Crystal record: ZrMn2Co2Cu (Imm2)

ZrMn2Co2Cu was derived from ZrCo4Cu (F-43m) by replacing 50% of the Co by Mn in an ordered pattern.

Method
Structure relaxed by PBEsol in a DFT program. Relaxed separately: the machine-learned potential SevenNet-l3i5 and r2SCAN.

Computing times, on virtual CPUs of a shared AMD EPYC server
Method | k-points | One run
PBEsol | 11×11×11 | 2 min on 2 CPUs
r2SCAN | 11×11×11 | 1.7 min on 2 CPUs
SevenNet-l3i5 | n/a | under 1 s on 1 CPU
PBEsol+DMFT (w2dynamics) | 10×10×10 | not given
One run is the wall time to compute the 6-atom cell from scratch, at fixed geometry with those k-points, plus any analysis of its bands, orbitals and charges, which differs between methods. DMFT's k-points and times are for primitive cells, which can have fewer atoms, and one run covers its bands and all the iterations of its loop.

The formation energy's elemental references include antiferromagnetic fcc Mn. The density of states is a broadened average over interpolated bands, and can be 20% or more from the value at the Fermi level itself. Bulk ZrMn2Co2Cu was computed with parallel spins. At its relaxed geometry under PBEsol, the lower of two antiparallel starts ends about 20 meV per magnetic atom lower, so the moment, gap and stability given are not the ground state's. A review of the runs doubts the formation energy from PBEsol, as the run may have ended in a false, metastable or unconverged electronic or spin state.

Structure
The crystal is orthorhombic (Imm2). Its primitive cell in fractional coordinates:
a, b, c = 4.736, 4.851, 4.736 Å; α, β, γ = 59.19°, 57.29°, 59.19°
Co 0.3706 0.8752 0.3706
Co 0.3706 0.3836 0.3706
Mn 0.3799 0.3771 0.8658
Mn 0.8658 0.3771 0.3799
Cu 0.7585 0.7415 0.7585
Zr 0.0045 0.9955 0.0045

Properties
Property | Method and value
Formation energy (eV/atom) | PBEsol gives −0.080, SevenNet-l3i5 gives −0.074
Spin moment per atom (μB) | PBEsol gives 0.57, r2SCAN gives 1.47
Volume per atom (Å³) | PBEsol gives 12.39, SevenNet-l3i5 gives 13.05
Bulk modulus (GPa) | PBEsol gives 188
Density of states within 0.4 eV of E_F (states/eV per atom) | PBEsol gives 1.19, r2SCAN gives 0.68
Shear modulus (GPa) | PBEsol gives 76

It has no band gap in PBEsol, and the states at the Fermi level are mainly Mn d and Co d. The hybrid HSE06 in a DFT program has no result, as it relaxes the crystal to another structure. Dynamical mean-field theory (PBEsol+DMFT in w2dynamics; U = 7.3 eV and J = 0.88 eV on Co d; U = 6 eV and J = 0.76 eV on Mn d) describes the paramagnet at 600 K. Such results depend on U and J. The paramagnet is a bad metal, in which d electrons of Mn scatter too strongly to form quasiparticles, so it has no mass enhancement. It has unscreened d moments of up to 1.6 μB.

Stability
At 0 K, PBEsol finds no imaginary vibration at the zone centre, though SevenNet-l3i5 finds almost no stiffness against one strain.